Relaxed structures: TiFe2Sn

In TiFe2Sn, a fraction x of the Sn atoms was replaced by C. Every composition used one cell of 16 atoms with 4 of these sites, and the atoms and the lattice relaxed.

TiFe2Sn (Fm-3m), relaxed in LDA:
{"group": "Fm-3m", "cell": {"a": 5.903}, "sites": [["Fe", "8c", 0.25, 0.25, 0.25], ["Sn", "4b", 0, 0, 0.5], ["Ti", "4a", 0, 0, 0]]}

TiFe2C (Fm-3m), relaxed in LDA:
{"group": "Fm-3m", "cell": {"a": 5.273}, "sites": [["C", "4b", 0, 0, 0.5], ["Fe", "8c", 0.25, 0.25, 0.25], ["Ti", "4a", 0, 0, 0]]}
